Computed properties of Sc8FeCu2 (C2/m)

The starting structure is a calculated one from the Open Quantum Materials Database.

VASP relaxed the cell in PBEsol, with PBE PAW potentials (Sc_sv, Fe, Cu), a 500 eV cutoff, Gaussian smearing of 0.1 eV. That geometry also served for r2SCAN (VASP). A copy was also relaxed with the machine-learned potential MACE-MPA-0.

Computing times, on virtual CPUs of a shared AMD EPYC server
Method | k-points | One run
PBEsol (VASP) | 7×7×5 | 3 min on 8 CPUs
r2SCAN (VASP) | 7×7×5 | 15 min on 8 CPUs
MACE-MPA-0 | n/a | under 1 s on 1 CPU
One run is the wall time to compute the 11-atom cell from scratch, at fixed geometry with those k-points, plus any analysis of its bands, orbitals and charges, which differs between methods.

The properties listed below are for a state with no moment on Fe. The density of states is a broadened average over interpolated bands, and can be 20% or more from the value at the Fermi level itself.

The crystal is monoclinic (C2/m). Its primitive cell in extended XYZ format, in Å:
11
Lattice="7.751 -2.3476 0.0048 7.751 2.3476 0.0048 -2.0034 0 5.8056" pbc="T T T"
Sc 0.578 0 2.517
Sc 12.92 0 3.298
Sc 0.602 0 5.615
Sc 12.896 0 0.2
Sc 3.327 0 4.059
Sc 10.172 0 1.756
Sc 6.893 0 1.191
Sc 6.605 0 4.624
Fe 0 0 0
Cu 4.33 0 1.72
Cu 9.169 0 4.096

Formation energy (eV/atom): PBEsol gives −0.154, MACE-MPA-0 gives −0.147
Volume per atom (Å³): PBEsol gives 19.21, MACE-MPA-0 gives 20.14
Bulk modulus (GPa): MACE-MPA-0 gives 72
Density of states within 0.4 eV of E_F (states/eV per atom): PBEsol gives 0.85, r2SCAN gives 0.69

It has no band gap in PBEsol, and the states at the Fermi level are mainly Sc d.

At 0 K, MACE-MPA-0 finds no imaginary vibration in a supercell of 22 atoms.